Crystal record: CrFe5Al2 (I4/mmm)

The starting structure is a calculated one from the Alexandria database (agm003480023).

Method
We optimised the atoms and lattice with plane-wave PBEsol in VASP, keeping the symmetry. For comparison we relaxed it with the machine-learned potential PET-OMat-S.

Computing times, on virtual CPUs of a shared AMD EPYC server
Method | k-points | One run
PBEsol (VASP) | 9×9×9 | not given
MS1 (VASP) | 9×9×9 | not given
r2SCAN (our DFT code) | 9×9×9 | 81 s on 1 CPU
PET-OMat-S | n/a | under 1 s on 1 CPU
PBEsol+DMFT (w2dynamics) | 12×12×12 | not given
One run is the wall time to compute the 8-atom cell from scratch, at fixed geometry with those k-points, plus any analysis of its bands, orbitals and charges, which differs between methods. DMFT's k-points and times are for primitive cells, which can have fewer atoms, and one run covers its bands and all the iterations of its loop.

The anisotropy is the energy with the spins across an axis, as a mean over such directions, less that with them along it. Here that axis is the crystal's main axis of symmetry. It is the spin-orbit part alone, with no dipolar or shape energy, for a perfectly ordered crystal at 0 K, from the magnetic force theorem on a finer k-mesh than the one listed (in the first method, 17×17×17). In tests on 17 metals, PBEsol gave the measured sign for 16, but came within a factor of two for only 10. Bulk CrFe5Al2 was computed with parallel spins. At its relaxed geometry under PBEsol, the lower of two antiparallel starts ends within 15 meV per magnetic atom, so the true order is left open.

Properties
Property | Method and value
Formation energy (eV/atom) | PBEsol gives −0.187, PET-OMat-S gives −0.162
Spin moment per atom (μB) | PBEsol gives 0.51
Volume per atom (Å³) | PBEsol gives 10.98, PET-OMat-S gives 11.35
Magnetocrystalline anisotropy (positive for an easy axis), in meV/atom | PBEsol gives −0.002

It has no band gap in PBEsol, and the states at the Fermi level are mainly Fe d. r2SCAN in our DFT code disagrees on the spin moment per atom, giving 1.52 μB. Local-orbital LDA in the program CP2K has no result, as it didn't converge within the allowed steps. The hybrid HSE06 in our DFT code has no result, as its electronic state failed the program's own checks. Dynamical mean-field theory (PBEsol+DMFT in w2dynamics; U = 4.5 eV and J = 0.7 eV on Cr d; U = 6.6 eV and J = 0.82 eV on Fe d) describes the paramagnet at 600 K. Such results depend on U and J. The paramagnet is a bad metal, in which d electrons of Fe scatter too strongly to form quasiparticles, so it has no mass enhancement. It has unscreened d moments of up to 1.9 μB.

Stability
At 0 K, PBEsol finds no imaginary vibration at the zone centre.

Structure
data_CrFe5Al2
_symmetry_space_group_name_H-M 'I4/mmm'
_symmetry_Int_Tables_number 139
_cell_length_a 3.939
_cell_length_b 3.939
_cell_length_c 11.321
_cell_angle_alpha 90
_cell_angle_beta 90
_cell_angle_gamma 90
loop_
_atom_site_label
_atom_site_fract_x
_atom_site_fract_y
_atom_site_fract_z
Al1 0 0 0.2505
Cr1 0 0 0
Fe1 0 0 0.5
Fe2 0 0.5 0.1186